Crystal record: Pb3Hg3S2Se4 (P-3m1)

This crystal was modelled from Pb3Sn3S2Se4 (P-3m1; itself made from PbSe by substitution) by replacing Sn by Hg.

The geometry is from PBEsol (GPAW, 550 eV cutoff) under symmetry constraints. Values from the hybrid HSE06 (VASP), the machine-learned potential PET-OMat-S and OFR2 (VASP) follow a separate relaxation.

Computing times, on virtual CPUs of a shared Intel Xeon server
Method | k-points | One run
PBEsol (GPAW) | 7×7×1 | 2.3 min on 2 CPUs
OFR2 (VASP) | 7×7×1 | not given
PBE0 (VASP) | 4×4×1 | not given
HSE06 (VASP) | 4×4×1 | not given
PET-OMat-S | n/a | under 1 s on 1 CPU
One run is the wall time to compute the 12-atom cell from scratch, at fixed geometry with those k-points, plus any analysis of its bands, orbitals and charges, which differs between methods. Semilocal runs correct the energies, forces and stresses of PBE0 (VASP) and HSE06 (VASP) for a coarse k-mesh, and a single run's time leaves them out.

A machine-learned potential finds that this structure, once disturbed, distorts and gains at least 40 meV per atom. The formation energy's elemental references include the S8 molecule. OFR2 is an orbital-free form of r2SCAN, made for metals, which takes the density's Laplacian in place of the kinetic energy density.

data_Pb3Hg3S2Se4
_symmetry_space_group_name_H-M 'P-3m1'
_symmetry_Int_Tables_number 164
_cell_length_a 4.131
_cell_length_b 4.131
_cell_length_c 19.958
_cell_angle_alpha 90
_cell_angle_beta 90
_cell_angle_gamma 120
loop_
_atom_site_label
_atom_site_fract_x
_atom_site_fract_y
_atom_site_fract_z
S1 0.6667 0.3333 0.0851
Se1 0 0 0.2612
Se2 0.3333 0.6667 0.4189
Hg1 0.6667 0.3333 0.3422
Hg2 0 0 0.5
Pb1 0 0 0
Pb2 0.3333 0.6667 0.1717

Hg has 6 Se at 2.83 to 2.88 Å.

Property | PBEsol | HSE06 | PET-OMat-S | OFR2
Formation energy (eV/atom) | −0.341 | −0.333 | −0.288 | −0.387
Volume per atom (Å³) | 24.58 | 25.35 | 26.27 | 24.78
Highest TO phonon at Γ (cm⁻¹) | 228 | n/a | 220 | n/a

It has no band gap in PBEsol. It has none in HSE06 either.

At 0 K, PBEsol finds a vibration that is very soft or unstable.